Relaxed structures: BeCdSn2As4

In BeCdSn2As4, a fraction x of the Sn atoms was replaced by Pb. Every composition used one cell of 16 atoms with 4 of these sites, and the atoms and the lattice relaxed.

BeCdSn2As4 (C2), relaxed in r2SCAN (VASP):
{"group": "C2", "cell": {"a": 8.266, "b": 11.782, "c": 5.845, "beta": 134.99}, "sites": [["As", "4c", 0.2239, 0.1146, 0.9984], ["As", "4c", 0.2256, 0.8854, 0.4496], ["Be", "2a", 0, 0, 0], ["Cd", "2b", 0, 0.75, 0.5], ["Sn", "2a", 0, 0.5, 0], ["Sn", "2b", 0, 0.25, 0.5]]}

BeCdSn2As4 (C2), relaxed in PBEsol (VASP):
{"group": "C2", "cell": {"a": 8.223, "b": 11.743, "c": 5.815, "beta": 134.98}, "sites": [["As", "4c", 0.2224, 0.8855, 0.4461], ["As", "4c", 0.2236, 0.1145, 0.0014], ["Be", "2a", 0, 0.9999, 0], ["Cd", "2b", 0, 0.75, 0.5], ["Sn", "2a", 0, 0.5001, 0], ["Sn", "2b", 0, 0.25, 0.5]]}

Be2Cd2Sn3PbAs8 (C2), relaxed in PBEsol (VASP):
{"group": "C2", "cell": {"a": 8.255, "b": 11.79, "c": 8.26, "beta": 90.02}, "sites": [["As", "4c", 0.0015, 0.1157, 0.7766], ["As", "4c", 0.0026, 0.6162, 0.7148], ["As", "4c", 0.2141, 0.8814, 0.9996], ["As", "4c", 0.2235, 0.3865, 0.4992], ["Be", "2a", 0, 0.0013, 0], ["Be", "2b", 0, 0.499, 0.5], ["Cd", "4c", 0.2487, 0.25, 0.2513], ["Pb", "2a", 0, 0.4987, 0], ["Sn", "2b", 0, 0.0011, 0.5], ["Sn", "4c", 0.2466, 0.7501, 0.2525]]}

BeCdSnPbAs4 (C2), relaxed in r2SCAN (VASP):
{"group": "C2", "cell": {"a": 8.302, "b": 12.003, "c": 5.871, "beta": 134.99}, "sites": [["As", "4c", 0.2187, 0.8883, 0.4495], ["As", "4c", 0.2307, 0.1117, 0.0121], ["Be", "2a", 0, 0.9999, 0], ["Cd", "2b", 0, 0.75, 0.5], ["Pb", "2b", 0, 0.25, 0.5], ["Sn", "2a", 0, 0.5, 0]]}

BeCdSnPbAs4 (C2), relaxed in PBEsol (VASP):
{"group": "C2", "cell": {"a": 8.254, "b": 11.955, "c": 5.838, "beta": 134.97}, "sites": [["As", "4c", 0.2157, 0.8883, 0.446], ["As", "4c", 0.2301, 0.1118, 0.0146], ["Be", "2a", 0, 0.9999, 0], ["Cd", "2b", 0, 0.7499, 0.5], ["Pb", "2b", 0, 0.25, 0.5], ["Sn", "2a", 0, 0.5001, 0]]}

Be2Cd2SnPb3As8 (C2), relaxed in PBEsol (VASP):
{"group": "C2", "cell": {"a": 8.31, "b": 11.933, "c": 8.314, "beta": 90.0}, "sites": [["As", "4c", 0.034, 0.1327, 0.2501], ["As", "4c", 0.0366, 0.6352, 0.7573], ["As", "4c", 0.2431, 0.8636, 0.5362], ["As", "4c", 0.2496, 0.3683, 0.0338], ["Be", "4c", 0.2488, 0.2503, 0.247], ["Cd", "2a", 0, 0.4991, 0], ["Cd", "2b", 0, 0.0009, 0.5], ["Pb", "2b", 0, 0.4997, 0.5], ["Pb", "4c", 0.2485, 0.7499, 0.2496], ["Sn", "2a", 0, 0.0004, 0]]}

BeCdPb2As4 (C2), relaxed in r2SCAN (VASP):
{"group": "C2", "cell": {"a": 8.381, "b": 12.077, "c": 5.928, "beta": 134.97}, "sites": [["As", "4c", 0.2109, 0.8854, 0.4333], ["As", "4c", 0.2221, 0.1147, 0.0116], ["Be", "2a", 0, 0.9998, 0], ["Cd", "2b", 0, 0.75, 0.5], ["Pb", "2a", 0, 0.5001, 0], ["Pb", "2b", 0, 0.2499, 0.5]]}

BeCdPb2As4 (C2), relaxed in PBEsol (VASP):
{"group": "C2", "cell": {"a": 8.33, "b": 12.034, "c": 5.89, "beta": 134.99}, "sites": [["As", "4c", 0.2078, 0.8855, 0.4298], ["As", "4c", 0.2216, 0.1146, 0.0139], ["Be", "2a", 0, 0.9998, 0], ["Cd", "2b", 0, 0.7499, 0.5], ["Pb", "2a", 0, 0.5001, 0], ["Pb", "2b", 0, 0.25, 0.5]]}
